Relaxed structures: Cu2GeSe3

In Cu2GeSe3, one Ge atom in 6 was replaced by Al, Si or Bi. All runs used one cell of 36 atoms, in which the atoms and the lattice relaxed.

Cu2GeSe3 (P31m), relaxed in HSE06:
{"group": "P31m", "cell": {"a": 6.867, "c": 6.495}, "sites": [["Cu", "1a", 0, 0, 0.0074], ["Cu", "3c", 0, 0.6698, 0.4606], ["Ge", "2b", "1/3", "2/3", 0.0018], ["Se", "1a", 0, 0, 0.3724], ["Se", "2b", "1/3", "2/3", 0.3582], ["Se", "3c", 0, 0.6583, 0.8433]]}

Cu2GeSe3 (P31m), relaxed in HISS:
{"group": "P31m", "cell": {"a": 6.832, "c": 6.478}, "sites": [["Cu", "1a", 0, 0, 0.9917], ["Cu", "3c", 0, 0.6696, 0.5395], ["Ge", "2b", "1/3", "2/3", 0.9976], ["Se", "1a", 0, 0, 0.6283], ["Se", "2b", "1/3", "2/3", 0.645], ["Se", "3c", 0, 0.653, 0.1549]]}

Al substituting for Ge in Cu2GeSe3 (P31m), 1 in 6, relaxed in r2SCAN:
{"group": "R3", "cell": {"a": 11.781, "c": 19.472}, "sites": [["Al", "3a", 0, 0, 0.668], ["Cu", "9b", 0.0025, 0.6673, 0.9999], ["Cu", "9b", 0.109, 0.8858, 0.5129], ["Cu", "9b", 0.1091, 0.5556, 0.8447], ["Cu", "9b", 0.1098, 0.5562, 0.5113], ["Ge", "3a", 0, 0, 0.333], ["Ge", "3a", 0, 0, 0.9996], ["Ge", "9b", 0.0036, 0.3348, 0.3342], ["Se", "3a", 0, 0, 0.2095], ["Se", "3a", 0, 0, 0.5475], ["Se", "3a", 0, 0, 0.8766], ["Se", "9b", 0.0008, 0.3335, 0.5456], ["Se", "9b", 0.001, 0.6673, 0.8785], ["Se", "9b", 0.1059, 0.5518, 0.7189], ["Se", "9b", 0.1074, 0.5566, 0.0539], ["Se", "9b", 0.1106, 0.8884, 0.7181]]}

Al substituting for Ge in Cu2GeSe3 (P31m), 1 in 6, relaxed in PBEsol:
{"group": "R3", "cell": {"a": 11.701, "c": 19.336}, "sites": [["Al", "3a", 0, 0, 0.6685], ["Cu", "9b", 0.0014, 0.6672, 0], ["Cu", "9b", 0.1089, 0.8858, 0.5129], ["Cu", "9b", 0.1095, 0.5558, 0.8445], ["Cu", "9b", 0.11, 0.5559, 0.511], ["Ge", "3a", 0, 0, 0.0002], ["Ge", "3a", 0, 0, 0.3336], ["Ge", "9b", 0.0036, 0.3343, 0.3345], ["Se", "3a", 0, 0, 0.2083], ["Se", "3a", 0, 0, 0.5465], ["Se", "3a", 0, 0, 0.8754], ["Se", "9b", 0.0002, 0.3341, 0.2104], ["Se", "9b", 0.0013, 0.6676, 0.8787], ["Se", "9b", 0.1053, 0.5546, 0.7196], ["Se", "9b", 0.1063, 0.5594, 0.0548], ["Se", "9b", 0.1084, 0.885, 0.7189]]}

Al substituting for Ge in Cu2GeSe3 (P31m), 1 in 6, relaxed in HSE06:
{"group": "R3", "cell": {"a": 11.838, "c": 19.558}, "sites": [["Al", "3a", 0, 0, 0.3329], ["Cu", "9b", 0.0023, 0.668, 0.9981], ["Cu", "9b", 0.1086, 0.8865, 0.1811], ["Cu", "9b", 0.1095, 0.556, 0.1792], ["Cu", "9b", 0.1097, 0.5554, 0.5132], ["Ge", "3a", 0, 0, 0.6654], ["Ge", "3a", 0, 0, 0.9996], ["Ge", "9b", 0.0011, 0.3318, 0.333], ["Se", "3a", 0, 0, 0.2144], ["Se", "3a", 0, 0, 0.5464], ["Se", "3a", 0, 0, 0.8803], ["Se", "9b", 0.0007, 0.6667, 0.5436], ["Se", "9b", 0.0012, 0.3337, 0.2139], ["Se", "9b", 0.1047, 0.2201, 0.3847], ["Se", "9b", 0.1053, 0.2197, 0.052], ["Se", "9b", 0.1054, 0.2196, 0.7178]]}

Si substituting for Ge in Cu2GeSe3 (P31m), 1 in 6, relaxed in r2SCAN:
{"group": "R3", "cell": {"a": 11.833, "c": 19.395}, "sites": [["Cu", "9b", 0.0006, 0.6648, 0.6662], ["Cu", "9b", 0.1069, 0.8848, 0.8452], ["Cu", "9b", 0.1076, 0.8864, 0.5118], ["Cu", "9b", 0.1105, 0.8884, 0.1798], ["Ge", "3a", 0, 0, 0.0026], ["Ge", "3a", 0, 0, 0.6696], ["Ge", "9b", 0.0001, 0.3337, 0.9992], ["Se", "3a", 0, 0, 0.2197], ["Se", "3a", 0, 0, 0.5471], ["Se", "3a", 0, 0, 0.8801], ["Se", "9b", 0.0013, 0.668, 0.2113], ["Se", "9b", 0.0024, 0.3349, 0.5399], ["Se", "9b", 0.0955, 0.8861, 0.3845], ["Se", "9b", 0.099, 0.8803, 0.7194], ["Se", "9b", 0.1022, 0.8845, 0.0534], ["Si", "3a", 0, 0, 0.3373]]}

Si substituting for Ge in Cu2GeSe3 (P31m), 1 in 6, relaxed in PBEsol:
{"group": "R3", "cell": {"a": 11.746, "c": 19.249}, "sites": [["Cu", "9b", 0.0001, 0.6643, 0.6663], ["Cu", "9b", 0.1072, 0.8851, 0.8452], ["Cu", "9b", 0.1081, 0.8869, 0.5113], ["Cu", "9b", 0.1103, 0.8886, 0.18], ["Ge", "3a", 0, 0, 0.0025], ["Ge", "3a", 0, 0, 0.6694], ["Ge", "9b", 0, 0.3336, 0.3331], ["Se", "3a", 0, 0, 0.2182], ["Se", "3a", 0, 0, 0.5452], ["Se", "3a", 0, 0, 0.8783], ["Se", "9b", 0.0014, 0.6678, 0.2112], ["Se", "9b", 0.0022, 0.3348, 0.5389], ["Se", "9b", 0.0956, 0.8841, 0.3851], ["Se", "9b", 0.0983, 0.8777, 0.7202], ["Se", "9b", 0.1014, 0.8817, 0.0545], ["Si", "3a", 0, 0, 0.3374]]}

Si substituting for Ge in Cu2GeSe3 (P31m), 1 in 6, relaxed in HSE06:
{"group": "R3", "cell": {"a": 11.87, "c": 19.462}, "sites": [["Cu", "9b", 0.0005, 0.6709, 0.9971], ["Cu", "9b", 0.1086, 0.8865, 0.5124], ["Cu", "9b", 0.1094, 0.8863, 0.8459], ["Cu", "9b", 0.1108, 0.5555, 0.8476], ["Ge", "3a", 0, 0, 0.6661], ["Ge", "3a", 0, 0, 0.9992], ["Ge", "9b", 0.0027, 0.3343, 0.9988], ["Se", "3a", 0, 0, 0.2207], ["Se", "3a", 0, 0, 0.5474], ["Se", "3a", 0, 0, 0.8804], ["Se", "9b", 0.0005, 0.6662, 0.8756], ["Se", "9b", 0.0016, 0.3338, 0.5467], ["Se", "9b", 0.1016, 0.2114, 0.3841], ["Se", "9b", 0.1038, 0.2199, 0.7187], ["Se", "9b", 0.1055, 0.2186, 0.0532], ["Si", "3a", 0, 0, 0.3346]]}

Si substituting for Ge in Cu2GeSe3 (P31m), 1 in 6, relaxed in HISS:
{"group": "R3", "cell": {"a": 11.809, "c": 19.437}, "sites": [["Cu", "9b", 0.0047, 0.6667, 0.6637], ["Cu", "9b", 0.1091, 0.8865, 0.5125], ["Cu", "9b", 0.1099, 0.8867, 0.846], ["Cu", "9b", 0.1104, 0.888, 0.1808], ["Ge", "3a", 0, 0, 0.6657], ["Ge", "3a", 0, 0, 0.9991], ["Ge", "9b", 0.0026, 0.3348, 0.9986], ["Se", "3a", 0, 0, 0.2211], ["Se", "3a", 0, 0, 0.5482], ["Se", "3a", 0, 0, 0.8814], ["Se", "9b", 0.0001, 0.6671, 0.2094], ["Se", "9b", 0.0008, 0.3335, 0.5477], ["Se", "9b", 0.0983, 0.2105, 0.3837], ["Se", "9b", 0.0999, 0.2181, 0.7182], ["Se", "9b", 0.102, 0.2171, 0.0524], ["Si", "3a", 0, 0, 0.334]]}

Bi substituting for Ge in Cu2GeSe3 (P31m), 1 in 6, relaxed in r2SCAN:
{"group": "R3", "cell": {"a": 11.93, "c": 19.542}, "sites": [["Bi", "3a", 0, 0, 0.3368], ["Cu", "9b", 0.0042, 0.6669, 0.6652], ["Cu", "9b", 0.1066, 0.5542, 0.8437], ["Cu", "9b", 0.1073, 0.5562, 0.1821], ["Cu", "9b", 0.1087, 0.555, 0.5118], ["Ge", "3a", 0, 0, 0.6658], ["Ge", "3a", 0, 0, 0.999], ["Ge", "9b", 0.0015, 0.3309, 0.6694], ["Se", "3a", 0, 0, 0.1981], ["Se", "3a", 0, 0, 0.5401], ["Se", "3a", 0, 0, 0.8738], ["Se", "9b", 0.0005, 0.3334, 0.214], ["Se", "9b", 0.0027, 0.6678, 0.878], ["Se", "9b", 0.075, 0.5388, 0.0574], ["Se", "9b", 0.1009, 0.5538, 0.3852], ["Se", "9b", 0.101, 0.55, 0.718]]}

Bi substituting for Ge in Cu2GeSe3 (P31m), 1 in 6, relaxed in PBEsol:
{"group": "R3", "cell": {"a": 11.832, "c": 19.395}, "sites": [["Bi", "3a", 0, 0, 0.6703], ["Cu", "9b", 0.0041, 0.6671, 0.9986], ["Cu", "9b", 0.1068, 0.5545, 0.1768], ["Cu", "9b", 0.1077, 0.5563, 0.5158], ["Cu", "9b", 0.1092, 0.5546, 0.8446], ["Ge", "3a", 0, 0, 0], ["Ge", "3a", 0, 0, 0.3329], ["Ge", "9b", 0.0004, 0.3311, 0.0025], ["Se", "3a", 0, 0, 0.2061], ["Se", "3a", 0, 0, 0.5301], ["Se", "3a", 0, 0, 0.8731], ["Se", "9b", 0.0002, 0.3342, 0.212], ["Se", "9b", 0.0029, 0.6683, 0.2113], ["Se", "9b", 0.0749, "13/24", 0.3922], ["Se", "9b", 0.1007, 0.5525, 0.0521], ["Se", "9b", 0.101, 0.5553, 0.7193]]}

Bi substituting for Ge in Cu2GeSe3 (P31m), 1 in 6, relaxed in HSE06:
{"group": "R3", "cell": {"a": 11.995, "c": 19.598}, "sites": [["Bi", "3a", 0, 0, 0.3388], ["Cu", "9b", 0.0002, 0.6683, 0.329], ["Cu", "9b", 0.1072, 0.5576, 0.1835], ["Cu", "9b", 0.1089, 0.554, 0.8459], ["Cu", "9b", 0.1102, 0.555, 0.5137], ["Ge", "3a", 0, 0, 0.6646], ["Ge", "3a", 0, 0, 0.9995], ["Ge", "9b", 0.0037, 0.3273, 0.6672], ["Se", "3a", 0, 0, 0.2035], ["Se", "3a", 0, 0, 0.5446], ["Se", "3a", 0, 0, 0.8799], ["Se", "9b", 0.0007, 0.3322, 0.548], ["Se", "9b", 0.0046, 0.6686, 0.8751], ["Se", "9b", 0.0752, 0.532, 0.0568], ["Se", "9b", 0.1018, 0.22, 0.0497], ["Se", "9b", 0.1054, 0.8863, 0.7168]]}
